Tetragonal Ru2ZnGa from first principles

Ru2ZnGa was derived from Fe2ZnGa (I4/mmm) by replacing Fe by Ru.

We optimised the atoms and lattice with plane-wave PBEsol in our DFT code, keeping the symmetry. We then ran the hybrid HSE06 (our DFT code) and the hybrid HISS (our DFT code) on the result. For comparison we relaxed it with the machine-learned potential PET-OMat-S.

Computing times, on virtual CPUs of a shared AMD EPYC server
Method | k-points | One run
PBEsol (our DFT code) | 9×9×2 | 62 s on 1 CPU
r2SCAN (VASP) | 9×9×2 | not given
SCAN+rVV10 (VASP) | 9×9×2 | not given
HSE06 (our DFT code) | 9×9×2 | 2.5 min on 8 CPUs
HISS (our DFT code) | 9×9×2 | 79 s on 8 CPUs
PET-OMat-S | n/a | under 1 s on 1 CPU
PBEsol+DMFT (w2dynamics) | 10×10×10 | not given
One run is the wall time to compute the 16-atom cell from scratch, at fixed geometry with those k-points, plus any analysis of its bands, orbitals and charges, which differs between methods. DMFT's k-points and times are for primitive cells, which can have fewer atoms, and one run covers its bands and all the iterations of its loop.

PBEsol: This metal's shear constants change too much with the k-mesh or smearing to give. HSE06 tends to make a metal's bands too wide and its moments too large, so a GGA is often nearer to measurement. HISS tends to make a metal's bands too wide and its moments too large, so a GGA is often nearer to measurement. HISS is a doubly range-separated hybrid on PBE, with exact exchange only at middle range. The density of states is a broadened average over interpolated bands, and can be 20% or more from the value at the Fermi level itself.

{"space_group": "I4/mmm (No. 139)", "abc_angstrom": [3.628, 3.628, 16.727], "angles": [90, 90, 90], "sites": [["Ru", "4c", 0, 0.5, 0], ["Ru", "4e", 0, 0, 0.1251], ["Zn", "4d", 0, 0.5, 0.25], ["Ga", "4e", 0, 0, 0.3828]]}

Property | Method and value
Formation energy (eV/atom) | PBEsol gives 0.014, PET-OMat-S gives 0.005
Volume per atom (Å³) | PBEsol gives 13.76, PET-OMat-S gives 14.31
Bulk modulus (GPa) | PBEsol gives 189
Density of states within 0.4 eV of E_F (states/eV per atom) | PBEsol gives 0.94, HSE06 gives 0.70, HISS gives 0.62

It has no band gap in PBEsol, and the states at the Fermi level are mainly Ru d. It has none in HSE06 or HISS either. Dynamical mean-field theory (PBEsol+DMFT in w2dynamics; U = 4.7 eV and J = 0.62 eV on Ru d) describes the paramagnet at 600 K. Such results depend on U and J. The paramagnet is a Fermi liquid. It has a mass enhancement of 1.3 and no large unscreened d moment.

At 0 K, PBEsol finds no imaginary vibration at the zone centre, though PET-OMat-S finds it unstable against strain.